Relaxed structures: PrCuO3

In PrCuO3, every Cu atom was replaced by Ag or Au. Each began in the structure of PrCuO3, and the atoms and the lattice relaxed within its symmetry.

PrCuO3 (R-3c), spin-polarized, relaxed in SOGGA (VASP):
{"group": "R-3c", "cell": {"a": 5.471, "c": 12.681}, "sites": [["Cu", "6b", 0, 0, 0], ["O", "18e", 0, 0.4062, 0.25], ["Pr", "6a", 0, 0, 0.25]]}

PrAgO3 (R-3c), spin-polarized, unstable to distortion according to a learned potential, relaxed in SOGGA (VASP) (doubtful: the cells may be in different spin or electronic states, so their differences needn't come from the stated change):
{"group": "R-3c", "cell": {"a": 5.898, "c": 13.194}, "sites": [["Ag", "6b", 0, 0, 0], ["O", "18e", 0, 0.3474, 0.25], ["Pr", "6a", 0, 0, 0.25]]}

PrAuO3 (R-3c), spin-polarized, unstable to distortion according to a learned potential, relaxed in r2SCAN (VASP):
{"group": "R-3c", "cell": {"a": 5.946, "c": 13.31}, "sites": [["Au", "6b", 0, 0, 0], ["O", "18e", 0, 0.3877, 0.25], ["Pr", "6a", 0, 0, 0.25]]}

PrAuO3 (R-3c), held on the lattice of PrCuO3, spin-polarized, relaxed in PBEsol (VASP):
{"group": "R-3c", "cell": {"a": 5.485, "c": 12.727}, "sites": [["Au", "6b", 0, 0, 0], ["O", "18e", 0, 0.3897, 0.25], ["Pr", "6a", 0, 0, 0.25]]}

PrAuO3 (R-3c), held on the lattice of PrCuO3, spin-polarized, relaxed in SOGGA (VASP):
{"group": "R-3c", "cell": {"a": 5.471, "c": 12.681}, "sites": [["Au", "6b", 0, 0, 0], ["O", "18e", 0, 0.39, 0.25], ["Pr", "6a", 0, 0, 0.25]]}
